Relaxed structures: RbLi2AcBi2

In RbLi2AcBi2, a fraction x of the Bi atoms was replaced by Sb. Every composition used one cell of 12 atoms with 4 of these sites, and the atoms and the lattice relaxed.

RbLi2AcBi2 (C2/m), relaxed in HSE06:
{"group": "C2/m", "cell": {"a": 8.509, "b": 4.917, "c": 9.647, "beta": 90.0}, "sites": [["Ac", "2c", 0, 0, 0.5], ["Bi", "4i", 0.1667, 0.5, 0.2891], ["Li", "4i", 0.1667, 0.5, 0.7349], ["Rb", "2a", 0, 0, 0]]}

RbLi2AcBi2 (C2/m), relaxed in PBEsol:
{"group": "C2/m", "cell": {"a": 8.483, "b": 4.902, "c": 9.417, "beta": 90.0}, "sites": [["Ac", "2c", 0, 0, 0.5], ["Bi", "4i", 0.1668, 0.5, 0.2896], ["Li", "4i", 0.1667, 0.5, 0.7349], ["Rb", "2a", 0, 0, 0]]}

RbLi2AcBi2 (C2/m), relaxed in r2SCAN:
{"group": "C2/m", "cell": {"a": 8.536, "b": 4.931, "c": 9.642, "beta": 90.0}, "sites": [["Ac", "2c", 0, 0, 0.5], ["Bi", "4i", 0.1668, 0.5, 0.2876], ["Li", "4i", 0.1667, 0.5, 0.7383], ["Rb", "2a", 0, 0, 0]]}

RbLi2AcBi2 (C2/m), relaxed in r2SCAN+D3(BJ):
{"group": "C2/m", "cell": {"a": 8.481, "b": 4.9, "c": 9.491, "beta": 90.0}, "sites": [["Ac", "2c", 0, 0, 0.5], ["Bi", "4i", 0.1667, 0.5, 0.2846], ["Li", "4i", 0.1667, 0.5, 0.7421], ["Rb", "2a", 0, 0, 0]]}

Rb2Li4Ac2Bi3Sb (Cm), relaxed in PBEsol:
{"group": "Cm", "cell": {"a": 20.601, "b": 4.876, "c": 8.44, "beta": 114.18}, "sites": [["Ac", "2a", 0.249, 0, 0.2508], ["Ac", "2a", 0.2491, 0.5, 0.7474], ["Bi", "2a", 0.1435, 0.5, 0.9768], ["Bi", "2a", 0.3551, 0, 0.0221], ["Bi", "2a", 0.3558, 0.5, 0.5224], ["Li", "2a", 0.132, 0, 0.7941], ["Li", "2a", 0.1322, 0.5, 0.3032], ["Li", "2a", 0.3665, 0.5, 0.1995], ["Li", "2a", 0.369, 0, 0.7026], ["Rb", "2a", 0.0004, 0.5, 0.498], ["Rb", "2a", 0.0005, 0, 0.0031], ["Sb", "2a", 0.1469, 0, 0.48]]}

Rb2Li4Ac2Bi3Sb (Cm), relaxed in r2SCAN:
{"group": "Cm", "cell": {"a": 21.028, "b": 4.908, "c": 8.496, "beta": 113.83}, "sites": [["Ac", "2a", 0.249, 0, 0.2505], ["Ac", "2a", 0.2493, 0.5, 0.7479], ["Bi", "2a", 0.1426, 0.5, 0.9759], ["Bi", "2a", 0.3561, 0, 0.023], ["Bi", "2a", 0.3566, 0.5, 0.5232], ["Li", "2a", 0.1304, 0, 0.7927], ["Li", "2a", 0.1307, 0.5, 0.3016], ["Li", "2a", 0.3684, 0.5, 0.2015], ["Li", "2a", 0.3703, 0, 0.7038], ["Rb", "2a", 0.0004, 0.5, 0.4983], ["Rb", "2a", 0.0005, 0, 0.0027], ["Sb", "2a", 0.1458, 0, 0.4789]]}

RbLi2AcBiSb (C2/m), relaxed in PBEsol:
{"group": "C2/m", "cell": {"a": 20.542, "b": 4.85, "c": 8.395, "beta": 114.11}, "sites": [["Ac", "2a", 0, 0, 0], ["Ac", "2d", 0, 0.5, 0.5], ["Bi", "4i", 0.1071, 0.5, 0.2736], ["Li", "4i", 0.1169, 0.5, 0.9456], ["Li", "4i", 0.1195, 0, 0.4577], ["Rb", "4i", 0.25, 0, 0.2448], ["Sb", "4i", 0.1031, 0, 0.7702]]}

RbLi2AcBiSb (C2/m), relaxed in r2SCAN:
{"group": "C2/m", "cell": {"a": 20.962, "b": 4.885, "c": 8.457, "beta": 113.79}, "sites": [["Ac", "2a", 0, 0, 0], ["Ac", "2d", 0, 0.5, 0.5], ["Bi", "4i", 0.1078, 0.5, 0.2743], ["Li", "4i", 0.1186, 0.5, 0.9475], ["Li", "4i", 0.1207, 0, 0.4586], ["Rb", "4i", 0.2499, 0, 0.2456], ["Sb", "4i", 0.1042, 0, 0.7712]]}

RbLi2AcBiSb (C2/m), relaxed in r2SCAN+D3(BJ):
{"group": "C2/m", "cell": {"a": 20.671, "b": 4.855, "c": 8.404, "beta": 113.98}, "sites": [["Ac", "2a", 0, 0, 0], ["Ac", "2d", 0, 0.5, 0.5], ["Bi", "4i", 0.1092, 0.5, 0.2757], ["Li", "4i", 0.1202, 0.5, 0.9492], ["Li", "4i", 0.1227, 0, 0.4605], ["Rb", "4i", 0.25, 0.5, 0.755], ["Sb", "4i", 0.1056, 0, 0.7726]]}

Rb2Li4Ac2BiSb3 (Cm), relaxed in PBEsol:
{"group": "Cm", "cell": {"a": 20.481, "b": 4.827, "c": 8.355, "beta": 114.07}, "sites": [["Ac", "2a", 0.249, 0, 0.2506], ["Ac", "2a", 0.2491, 0.5, 0.7475], ["Bi", "2a", 0.357, 0, 0.0236], ["Li", "2a", 0.1303, 0.5, 0.2967], ["Li", "2a", 0.1325, 0, 0.7995], ["Li", "2a", 0.3682, 0, 0.6972], ["Li", "2a", 0.3686, 0.5, 0.2064], ["Rb", "2a", 0.0005, 0, 0.9979], ["Rb", "2a", 0.0005, 0.5, 0.5031], ["Sb", "2a", 0.1451, 0, 0.4785], ["Sb", "2a", 0.1455, 0.5, 0.9786], ["Sb", "2a", 0.3535, 0.5, 0.5205]]}

Rb2Li4Ac2BiSb3 (Cm), relaxed in r2SCAN:
{"group": "Cm", "cell": {"a": 20.9, "b": 4.863, "c": 8.42, "beta": 113.75}, "sites": [["Ac", "2a", 0.2491, 0, 0.2503], ["Ac", "2a", 0.2492, 0.5, 0.7479], ["Bi", "2a", 0.3577, 0, 0.0243], ["Li", "2a", 0.1292, 0.5, 0.2957], ["Li", "2a", 0.1309, 0, 0.7978], ["Li", "2a", 0.3696, 0, 0.6986], ["Li", "2a", 0.37, 0.5, 0.2077], ["Rb", "2a", 0.0005, 0, 0.9982], ["Rb", "2a", 0.0005, 0.5, 0.5027], ["Sb", "2a", 0.1443, 0, 0.4777], ["Sb", "2a", 0.1446, 0.5, 0.9777], ["Sb", "2a", 0.3544, 0.5, 0.5213]]}

RbLi2AcSb2 (C2/m), relaxed in HSE06:
{"group": "C2/m", "cell": {"a": 8.353, "b": 4.826, "c": 9.539, "beta": 90.0}, "sites": [["Ac", "2c", 0, 0, 0.5], ["Li", "4i", 0.1667, 0.5, 0.7372], ["Rb", "2a", 0, 0, 0], ["Sb", "4i", 0.1667, 0.5, 0.2899]]}

RbLi2AcSb2 (C2/m), relaxed in PBEsol:
{"group": "C2/m", "cell": {"a": 8.313, "b": 4.803, "c": 9.328, "beta": 90.0}, "sites": [["Ac", "2c", 0, 0, 0.5], ["Li", "4i", "1/6", 0.5, 0.7377], ["Rb", "2a", 0, 0, 0], ["Sb", "4i", 0.1668, 0.5, 0.2901]]}

RbLi2AcSb2 (C2/m), relaxed in r2SCAN:
{"group": "C2/m", "cell": {"a": 8.382, "b": 4.842, "c": 9.537, "beta": 90.0}, "sites": [["Ac", "2c", 0, 0, 0.5], ["Li", "4i", 0.1667, 0.5, 0.7401], ["Rb", "2a", 0, 0, 0], ["Sb", "4i", 0.1667, 0.5, 0.2886]]}

RbLi2AcSb2 (C2/m), relaxed in r2SCAN+D3(BJ):
{"group": "C2/m", "cell": {"a": 8.33, "b": 4.812, "c": 9.397, "beta": 90.0}, "sites": [["Ac", "2c", 0, 0, 0.5], ["Li", "4i", 0.1667, 0.5, 0.7437], ["Rb", "2a", 0, 0, 0], ["Sb", "4i", 0.1667, 0.5, 0.2859]]}
